Monoclinic Ti4Nb2C3N3 from first principles

The starting structure is that of TiN (Fm-3m), with 1/2 of the N replaced by C and 1/3 of the Ti replaced by Nb in one ordered arrangement.

The geometry is from PBEsol (VASP, 520 eV cutoff) under symmetry constraints. Values from the machine-learned potential PET-OMAD-S follow a separate relaxation.

Computing times, on virtual CPUs of a shared server
Method | k-points | One run
PBEsol (VASP) | 6×10×4 | 4.2 min on 2 CPUs
r2SCAN+SOC (VASP) | 6×10×4 | 15 min on 16 CPUs
PET-OMAD-S | n/a | under 1 s on 1 CPU
One run is the wall time to compute the 12-atom cell from scratch, at fixed geometry with those k-points, plus any analysis of its bands, orbitals and charges, which differs between methods.

The density of states is a broadened average over interpolated bands, and can be 20% or more from the value at the Fermi level itself. The formation energy's elemental references include diamond-cubic C.

data_Ti4Nb2C3N3
_symmetry_space_group_name_H-M 'Pm'
_symmetry_Int_Tables_number 6
_cell_length_a 5.283
_cell_length_b 3.042
_cell_length_c 7.478
_cell_angle_alpha 90
_cell_angle_beta 90.08
_cell_angle_gamma 90
loop_
_atom_site_label
_atom_site_fract_x
_atom_site_fract_y
_atom_site_fract_z
C1 0.9985 0 0.5016
C2 0.5018 0.5 0.5014
C3 0.1656 0.5 0.1751
N1 0.335 0 0.8246
N2 0.6671 0 0.1699
N3 0.8319 0.5 0.8282
Ti1 0.666 0 0.6609
Ti2 0.3323 0 0.3358
Ti3 0.1675 0.5 0.6632
Ti4 0.8356 0.5 0.3359
Nb1 0.0082 0 0.0023
Nb2 0.4905 0.5 0.001

Property | Method and value
Formation energy (eV/atom) | PBEsol gives −1.265, PET-OMAD-S gives −1.288
Bulk modulus (GPa) | PET-OMAD-S gives 261
Density of states within 0.4 eV of E_F (states/eV per atom) | PBEsol gives 0.33

At 0 K, PET-OMAD-S finds no imaginary vibration in a supercell of 48 atoms.